Computed properties of Na2YBiO4 (P2/m)

The starting structure is a calculated one from the Alexandria database (agm004811422).

The geometry is from r2SCAN (our DFT code, 500 eV cutoff) under symmetry constraints. Single-point runs followed with G0W0@LDA (ABINIT). Values from PBEsol (our DFT code) follow a separate relaxation.

Computing times, on virtual CPUs of a shared AMD EPYC server
Method | k-points | One run
r2SCAN (our DFT code) | 4×7×4 | 26 s on 1 CPU
PBEsol (our DFT code) | 4×7×4 | 20 s on 1 CPU
r2SCAN+D3(BJ)-ATM (our DFT code) | 4×7×4 | 17 s on 1 CPU
OFR2 (VASP) | 4×7×4 | not given
HSE06 (our DFT code) | 3×5×3 | 37 s on 1 CPU
HSE12 (our DFT code) | 3×5×3 | 39 s on 1 CPU
G0W0@LDA (ABINIT) | 2×3×2 | not given
evGW0@PBEsol (VASP) | 2×4×2 | not given
One run is the wall time to compute the 8-atom cell from scratch, at fixed geometry with those k-points, plus any analysis of its bands, orbitals and charges, which differs between methods. Semilocal runs correct the energies, forces and stresses of HSE06 (our DFT code) and HSE12 (our DFT code) for a coarse k-mesh, and a single run's time leaves them out.

The G0W0@LDA k-mesh misses a band edge, which was reached by a step of 0.19 eV along the r2SCAN bands. Spin-orbit coupling is left out of the properties listed below, though the crystal holds Bi.

Property | r2SCAN | G0W0@LDA | PBEsol
Band gap (eV) | 2.58 | 3.47 | 2.14
Formation energy (eV/atom) | −2.217 | n/a | −2.099
Volume per atom (Å³) | 14.39 | n/a | 14.32
Mean static permittivity | n/a | n/a | 37.7
Bulk modulus (GPa) | n/a | n/a | 81
Harmonic-mean electron mass (m_e) | 0.492 | n/a | 0.446

In r2SCAN the gap is indirect; the valence edge is mainly O p and Bi s. In VASP, PBEsol gives a mean static permittivity of 34.4 (while in our DFT code it gives 37.7). The self-consistent evGW0@PBEsol in the program VASP gives a band gap of 3.43 eV.

At 0 K, r2SCAN finds no imaginary vibration at the zone centre, though the hybrid HSE06 in our DFT code finds it unstable, with imaginary vibration at the zone centre (down to 40i cm⁻¹).

The crystal is monoclinic (P2/m). Its primitive cell in POSCAR format:
Na2YBiO4
1.0
5.8956 0 -0.0198
0 3.4491 0
-2.0125 0 5.6675
O Na Y Bi
4 2 1 1
Direct
0.2835 0 0.7719
0.7165 0 0.2281
0.2736 0.5 0.2441
0.7264 0.5 0.7559
0 0 0
0 0.5 0.5
0.5 0.5 0
0.5 0 0.5